Monoclinic Ba5Ni4NO13 from first principles

The starting structure is that of Sr5Mn4CO13 (Pm), with Mn replaced by Ni, C replaced by N, and Sr replaced by Ba.

Method
VASP relaxed the atoms and the lattice in PBE+U, with PBE PAW potentials (N, O, Ni_pv, Ba_sv_GW), a 520 eV cutoff, Gaussian smearing of 0.05 eV, U = 6.2 eV on Ni d and 3×6×3 k-points along the computed cell's own vectors. r2SCAN was run once at that geometry, with no U, from the same starting spins. The spins are collinear and spin–orbit coupling is left out, so no moment has an orbital part. An atom's moment is the part within a sphere round it, so the atoms' moments needn't add up to the cell's. In a test, such moments on V to Ni lay typically 0.2 to 0.4 μB from measured ordered moments. In a test, a search of spin orders like the one below ended with antiparallel spins for three in four known antiferromagnets, and with parallel ones for seven in eight ferromagnets.

Computing times, on virtual CPUs of a shared server
Method | k-points | Work | Runs | Total CPU time
PBE+U (VASP) | 3×6×3 | 1 cell of 23 atoms, relaxed | 10 | 25 h
r2SCAN (VASP) | 3×6×3 | 1 cell of 23 atoms, fixed geometry | 1 | 2.5 h
A total includes any relaxation, mostly from another method's geometry, and further runs for band edges, spin states, other properties or references, whose cells and meshes can differ.

In a metal, r2SCAN tends to overstate moments. The PBE+U formation energy is against the pure elements, each relaxed by the same method but with no U on Ni. It includes the fitted corrections of Wang et al. (2021) that the Materials Project uses: −0.687 eV for each O and −2.541 eV for each Ni. In a test on known compounds, such values lay typically 0.05 eV per atom from measured enthalpies, and over 0.18 in one case of ten. It doesn't show whether the crystal is stable against other compounds.

Structure
The crystal is monoclinic (Pm). Its 23-atom cell in extended XYZ format, in Å:
23
Lattice="9.1946 0 0.007 0 3.9888 0 -0.0121 0 9.2046" pbc="T T T"
N 4.558 1.994 4.425
O 1.081 1.994 7.32
O 8.2 1.994 1.845
O 1.916 1.994 1.034
O 7.373 1.994 8.157
O 2.916 0 8.147
O 6.368 0 1.028
O 1.062 0 2.856
O 8.164 0 6.304
O 4.64 1.994 0.006
O 0.014 1.994 4.587
O 5.389 1.994 3.461
O 3.312 1.994 4.168
O 4.966 1.994 5.622
Ni 2.716 1.994 8.409
Ni 6.556 1.994 0.779
Ni 0.826 1.994 2.666
Ni 8.435 1.994 6.512
Ba 0.035 0 9.194
Ba 1.589 0 5.623
Ba 7.657 0 3.549
Ba 3.609 0 1.585
Ba 5.669 0 7.64

Spin moments in μB, in the same order of atoms:
PBE+U: 0.00 −0.10 −0.12 −0.11 −0.11 −0.15 −0.16 −0.15 −0.15 −0.17 −0.17 0.00 0.00 0.00 1.61 1.61 1.61 1.61 0.00 0.00 0.00 0.00 0.00
r2SCAN: 0.00 0.01 0.00 0.01 0.00 −0.03 −0.04 −0.04 −0.03 −0.04 −0.04 0.00 0.00 0.00 1.25 1.26 1.27 1.25 0.00 0.00 0.00 0.00 0.00

Results
Property | Method and value
Net spin moment of the 23-atom cell | PBE+U gives 5.00 μB, r2SCAN gives 5.00 μB
Formation energy | PBE+U gives −1.915 eV/atom
Volume | PBE+U gives 14.68 Å³ per atom

In PBE+U the state given has parallel spins, and no gap or one of under 0.1 eV. Its spins started with sizes of 3 μB on Ni. The crystal was first relaxed from a start with parallel spins, and two other patterns of signs were then tried at that geometry. The first state is the one given. The nearest other had antiparallel spins that don't cancel, with a net moment of 2.01 μB for this cell, and lay 65 meV per atom of Ni above it. An order that wasn't tried may lie lower. The relaxation kept the symmetry of the atoms and their starting spins. Any distortions of under 0.02 Å were then averaged out.